Monoclinic In3Al3AsP2Bi3 from first principles

In3Al3AsP2Bi3 was derived from InAlAsBi (R3m; itself made from InAs by substitution) by replacing 66.7% of the As by P in an ordered pattern.

We optimised the atoms and lattice with plane-wave PBE, keeping the symmetry. For comparison we relaxed it with the machine-learned potential PET-OMat-S+D3(BJ) and r2SCAN+rVV10.

Computing times, on virtual CPUs of a shared Intel Xeon (Granite Rapids) server
Method | k-points | Work | Runs | Total CPU time
PBE | 4×4×4 | 4 cells of 12 atoms, relaxed, some with phonons and elastic constants | 188 | 2.4 h
r2SCAN+rVV10 | 4×4×4 | 4 cells of 12 atoms, relaxed, some with phonons and elastic constants | 184 | 5.3 h
PET-OMat-S+D3(BJ) | n/a | 4 cells of 12 atoms, relaxed, some with phonons and elastic constants | 199 | 1.1 min
This crystal was computed as one of a series. A total includes any relaxation, mostly from another method's geometry, and further runs for band edges, spin states, other properties or references, whose cells and meshes can differ.

The formation energy's elemental references include orthorhombic P.

Monoclinic, Cm (No. 8), with a = 7.639 Å, b = 13.233 Å, c = 7.604 Å, β = 109.5°
Al 4b (0.282, 0.3334, 0.845), 2a (0.286, 0, 0.857)
P 4b (0.171, 0.3338, 0.513)
As 2a (0.171, 0, 0.513)
In 2a (0.793, 0, 0.399), 4b (0.303, 0.1710, 0.399)
Bi 4b (0.162, 0.1680, 0.989), 2a (0.664, 0, 0.989)

Property | PBE | PET-OMat-S+D3(BJ) | r2SCAN+rVV10
Formation energy (eV/atom) | −0.114 | −0.027 | n/a
Volume per atom (Å³) | 30.19 | 29.19 | 28.88
Bulk modulus (GPa) | 45 | 50 | 55
Shear modulus (GPa) | 24 | 25 | 27
Debye temperature from elasticity (K) | 222 | 225 | 235

It has no band gap in PBE.

At 0 K, PBE finds no imaginary vibration at the zone centre.